Relaxed structures: In4Ga2P3Sb3

In In4Ga2P3Sb3, one Sb atom in 6 (site 1 of 3) was replaced by Si or Ge. All runs used one cell of 24 atoms, in which the atoms and the lattice relaxed.

Si substituting for Sb (site 1 of 3) in In4Ga2P3Sb3 (Pmm2), 1 in 6, spin-polarized, relaxed in PBEsol (VASP):
24
Lattice="-4.2679 4.1546 0 4.2679 4.1546 0 0 -4.1546 -18.3476" pbc="T T T"
Ga 0.02 0 -18.251
Ga -0.02 4.155 -18.251
P 0 -2.077 -16.987
P 0 2.077 -16.987
In -2.134 1.957 -15.53
In 2.134 2.198 -15.53
Si -2.134 0 -13.849
Sb 2.134 0 -13.802
In -0.158 0 -12.259
In 0.158 4.155 -12.259
Sb 0 -2.077 -10.406
Sb 0 2.077 -10.406
Ga -2.134 2.1 -8.866
Ga 2.134 2.055 -8.866
P -2.134 4.155 -7.577
P 2.134 4.155 -7.618
In -0.013 0 -6.162
In 0.013 4.155 -6.162
P 0 2.077 -4.68
P 0 6.232 -4.68
In -2.134 2.093 -3.261
In 2.134 2.061 -3.261
Sb 2.134 4.155 -1.455
Sb -2.134 4.155 -1.415

Ge substituting for Sb (site 1 of 3) in In4Ga2P3Sb3 (Pmm2), 1 in 6, spin-polarized, relaxed in PBEsol (VASP):
24
Lattice="-4.254 4.1766 0 4.254 4.1766 0 0 -4.1766 -18.4332" pbc="T T T"
Ga 0.014 0 -18.367
Ga 4.24 0 -18.367
P 0 -2.088 -17.103
P 0 2.088 -17.103
In -2.127 1.991 -15.645
In 2.127 2.186 -15.645
Ge -2.127 0 -13.933
Sb 2.127 0 -13.881
In -0.141 0 -12.263
In 0.141 4.177 -12.263
Sb 0 -2.088 -10.43
Sb 0 2.088 -10.43
Ga -2.127 2.108 -8.873
Ga 2.127 2.069 -8.873
P -2.127 4.177 -7.6
P 2.127 4.177 -7.633
In -0.011 0 -6.169
In 0.011 4.177 -6.169
P 0 2.088 -4.701
P 0 6.265 -4.701
In -2.127 2.1 -3.273
In 2.127 2.076 -3.273
Sb -2.127 4.177 -1.453
Sb 2.127 4.177 -1.483
